Relaxed structures: HfZrSe4

In strained HfZrSe4, one Hf atom in 4 was replaced by Sc, Nb or Mo. All runs used one cell of 24 atoms, in which the atoms and the lattice normal to the strained plane relaxed.

HfZrSe4 (P-3m1), under +1.5% of biaxial strain in the (0001) plane, relaxed in rev-vdW-DF2 (VASP):
{"group": "P-3m1", "cell": {"a": 3.784, "c": 12.246}, "sites": [["Hf", "1a", 0, 0, 0], ["Se", "2d", "1/3", "2/3", 0.1273], ["Se", "2d", "1/3", "2/3", 0.6294], ["Zr", "1b", 0, 0, 0.5]]}

Sc substituting for Hf in HfZrSe4 (P-3m1), under +1.5% of biaxial strain in the (0001) plane, 1 in 4, relaxed in rev-vdW-DF2 (VASP):
{"group": "P-3m1", "cell": {"a": 7.568, "c": 12.122}, "sites": [["Hf", "3e", 0, 0.5, 0], ["Sc", "1a", 0, 0, 0], ["Se", "2d", "1/3", "2/3", 0.1294], ["Se", "2d", "1/3", "2/3", 0.6306], ["Se", "6i", 0.1666, 0.3332, 0.3694], ["Se", "6i", 0.1685, 0.3371, 0.8721], ["Zr", "1b", 0, 0, 0.5], ["Zr", "3f", 0, 0.5, 0.5]]}

Nb substituting for Hf in HfZrSe4 (P-3m1), under +1.5% of biaxial strain in the (0001) plane, 1 in 4, spin-polarized, relaxed in rev-vdW-DF2 (VASP):
{"group": "P-3m1", "cell": {"a": 7.568, "c": 12.193}, "sites": [["Hf", "3e", 0, 0.5, 0], ["Nb", "1a", 0, 0, 0], ["Se", "2d", "1/3", "2/3", 0.1279], ["Se", "2d", "1/3", "2/3", 0.6302], ["Se", "6i", 0.1641, 0.3282, 0.8727], ["Se", "6i", 0.1666, 0.3333, 0.37], ["Zr", "1b", 0, 0, 0.5], ["Zr", "3f", 0, 0.5, 0.5]]}

Mo substituting for Hf in HfZrSe4 (P-3m1), under +1.5% of biaxial strain in the (0001) plane, 1 in 4, relaxed in rev-vdW-DF2 (VASP) (doubtful):
{"group": "P-3m1", "cell": {"a": 7.568, "c": 12.139}, "sites": [["Hf", "3e", 0, 0.5, 0], ["Mo", "1a", 0, 0, 0], ["Se", "2d", "1/3", "2/3", 0.1286], ["Se", "2d", "1/3", "2/3", 0.631], ["Se", "6i", 0.1616, 0.3232, 0.8733], ["Se", "6i", 0.1666, 0.3332, 0.3694], ["Zr", "1b", 0, 0, 0.5], ["Zr", "3f", 0, 0.5, 0.5]]}
